Computed properties of VCrTe4 (P-3m1)

VCrTe4 was modelled from VTe2 (P-3m1) by making a 1 + 1 superlattice of V and Cr (0001) planes.

The geometry is from rVV10 (VASP, 500 eV cutoff) under symmetry constraints. Single-point runs followed with the hybrid HSE06 (our DFT code).

Computing times, on virtual CPUs of a shared AMD EPYC server
Method | k-points | One run
rVV10 (VASP) | 11×11×3 | not given
r2SCAN+rVV10 (our DFT code) | 11×11×3 | 61 s on 1 CPU
HSE06 (our DFT code) | 10×10×3 | 2.2 min on 12 CPUs
PBEsol+DMFT (w2dynamics) | 10×10×4 | not given
One run is the wall time to compute the 6-atom cell from scratch, at fixed geometry with those k-points, plus any analysis of its bands, orbitals and charges, which differs between methods. DMFT's k-points and times are for primitive cells, which can have fewer atoms, and one run covers its bands and all the iterations of its loop.

A machine-learned potential finds that this structure, once disturbed, distorts and gains at least 5 meV per atom. The anisotropy is the energy with the spins across an axis, as a mean over such directions, less that with them along it. Here that axis is the crystal's main axis of symmetry. It is the spin-orbit part alone, with no dipolar or shape energy, for a perfectly ordered crystal at 0 K, from the magnetic force theorem on a finer k-mesh than the one listed (in the first method, 20×20×5). In tests on 17 metals, PBEsol gave the measured sign for 16, but came within a factor of two for only 10. A semiconductor whose gap it closes can get the wrong sign, as MnTe did. HSE06 tends to make a metal's bands too wide and its moments too large, so a GGA is often nearer to measurement. Bulk VCrTe4 (1 + 1 superlattice) was computed with parallel spins. At its relaxed geometry under rVV10, one antiparallel start ends about 30 meV per magnetic atom higher, and no other order was tried. The geometry comes from the rVV10 functional, which tends to make lattice constants too large, by up to about 3%.

The crystal is trigonal, P-3m1 (No. 164), with a = 3.816 Å, c = 12.719 Å. Its sites are Cr 1a (0, 0, 0); V 1b (0, 0, 1/2); Te 2d (1/3, 2/3, 0.1254), 2d (2/3, 1/3, 0.3699).

At 0 K, rVV10 finds no imaginary vibration at the zone centre, though r2SCAN+rVV10 in our DFT code finds it unstable against strain.

Property | Method and value
Formation energy (eV/atom) | rVV10 gives −0.178
Spin moment per atom (μB) | rVV10 gives 0.61, HSE06 gives 0.72
Volume per atom (Å³) | rVV10 gives 26.73
Magnetocrystalline anisotropy (positive for an easy axis), in meV/atom | rVV10 gives −0.333

It has no band gap in rVV10, and the states at the Fermi level are mainly V d and Te p. It has none in HSE06 either. r2SCAN+rVV10 in our DFT code disagrees on the formation energy, giving −0.397 eV/atom. LDA in the program GPAW disagrees on the spin moment per atom, giving 0.38 μB. SCAN+rVV10 in the program VASP has no result, as its relaxation didn't settle in 14 steps. Dynamical mean-field theory (PBEsol+DMFT in w2dynamics; U = 4.5 eV and J = 0.7 eV on Cr d; U = 4.9 eV and J = 0.64 eV on V d; a static U of 2 eV on Te p) describes the paramagnet at 600 K. Such results depend on U and J, and some true Mott insulators stay metals. The paramagnet is a metal whose carriers scatter off the localised d electrons of Cr, so no mass enhancement is given. It has unscreened d moments of up to 3.2 μB.